Relaxed structures: Ni2GeSi

In Ni2GeSi, every Ni atom was replaced by Co, Pd or Pt. Each began in the structure of Ni2GeSi, and the atoms and the lattice relaxed within its symmetry.

Pd2GeSi (Cm), held on the lattice of Ni2GeSi, relaxed in LDA:
{"group": "Cm", "cell": {"a": 11.169, "b": 6.69, "c": 5.196, "beta": 90.09}, "sites": [["Ge", "2a", 0.168, 0, 0.6666], ["Ge", "2a", 0.3335, 0.5, 0.1671], ["Ge", "4b", 0.0824, 0.2516, 0.3312], ["Pd", "2a", 0.0325, 0, 0.0127], ["Pd", "2a", 0.033, 0.5, 0.0072], ["Pd", "2a", 0.4634, 0, 0.5188], ["Pd", "2a", 0.4643, 0.5, 0.5242], ["Pd", "4b", 0.2175, 0.2478, 0.9825], ["Pd", "4b", 0.2856, 0.2522, 0.4868], ["Si", "2a", 0.167, 0.5, 0.6693], ["Si", "2a", 0.3347, 0, 0.1687], ["Si", "4b", 0.4162, 0.2487, 0.8321]]}
